Crystal record: TlAuAs2 (P4/mmm)

TlAuAs2 was modelled from TlInBi2 (P4/mmm; itself made from TlBi by substitution) by replacing Bi by As, then replacing In by Au.

Method
GPAW relaxed the cell in PBEsol, with GPAW's PBE PAW data sets, plane waves to 550 eV, Gaussian smearing of 0.1 eV. A copy was also relaxed with the machine-learned potential PET-MAD-S 1.6, r2SCAN (VASP) and PBE (VASP).

Computing times, on virtual CPUs of a shared server
Method | k-points | One run
PBEsol (GPAW) | 10×10×6 | 2.1 min on 2 CPUs
PBE (VASP) | 10×10×6 | not given
r2SCAN (VASP) | 10×10×6 | not given
PET-MAD-S 1.6 | n/a | 1.1 s on 1 CPU
One run is the wall time to compute the 4-atom cell from scratch, at fixed geometry with those k-points, plus any analysis of its bands, orbitals and charges, which differs between methods.

A machine-learned potential finds that this structure, once disturbed, distorts and gains at least 213 meV per atom. The density of states is a broadened average over interpolated bands, and can be 20% or more from the value at the Fermi level itself. The Fermi velocity is from interpolated bands, which at times puts it 10 to 20% too low.

Structure
The crystal is tetragonal (P4/mmm). Its primitive cell in extended XYZ format, in Å:
4
Lattice="3.5716 0 0 0 3.5716 0 0 0 6.9588" pbc="T T T"
Au 0 0 0
Tl 0 0 3.479
As 1.786 1.786 1.226
As 1.786 1.786 5.732

Properties
Property | Method and value
Formation energy (eV/atom) | PBEsol gives 0.184, PET-MAD-S 1.6 gives 0.240, PBE gives 0.169
Volume per atom (Å³) | PBEsol gives 22.19, PET-MAD-S 1.6 gives 23.19, r2SCAN gives 23.38, PBE gives 23.80
Density of states at E_F (states/eV per atom) | PBEsol gives 0.40, r2SCAN gives 0.37, PBE gives 0.39
Mean Fermi velocity (10⁵ m/s) | PBEsol gives 8.1, r2SCAN gives 8.5, PBE gives 8.2

It has no band gap in PBEsol, and the states at the Fermi level are mainly As p and Au d.

Stability
At 0 K, PET-MAD-S 1.6 finds it unstable, with imaginary vibration at the zone centre (down to 82i cm⁻¹). In PBEsol it is unstable against its elements.